Relaxed structures: Au

Films of Au with (110) faces were cut to different thicknesses. Each has the bulk's composition, and bare surfaces. The in-plane lattice was held at the bulk's, and all atoms relaxed.

The (110) surface of Au (Im-3m), 4.6 Å film, relaxed in PBEsol (Quantum ESPRESSO):
2
Lattice="2.8075 0 0 -0.9358 2.6469 0 0 0 15.2911" pbc="T T F"
Au 0.936 1.323 6.502
Au 0 0 8.789

The (110) surface of Au (Im-3m), 6.9 Å film, relaxed in PBEsol (Quantum ESPRESSO):
3
Lattice="2.8075 0 0 -0.9358 2.6469 0 0 0 17.5823" pbc="T T F"
Au 0.936 1.323 6.505
Au 0 0 8.791
Au 0.936 1.323 11.077

The (110) surface of Au (Im-3m), 9.2 Å film, relaxed in PBEsol (Quantum ESPRESSO):
4
Lattice="2.8075 0 0 -0.9358 2.6469 0 0 0 19.8734" pbc="T T F"
Au 0.936 1.323 6.5
Au 0 0 8.793
Au 0.936 1.323 11.08
Au 0 0 13.374

The (110) surface of Au (Im-3m), 11.5 Å film, relaxed in PBEsol (Quantum ESPRESSO):
5
Lattice="2.8075 0 0 -0.9358 2.6469 0 0 0 22.1645" pbc="T T F"
Au 0.936 1.323 6.501
Au 0 0 8.794
Au 0.936 1.323 11.082
Au 0 0 13.37
Au 0.936 1.323 15.664
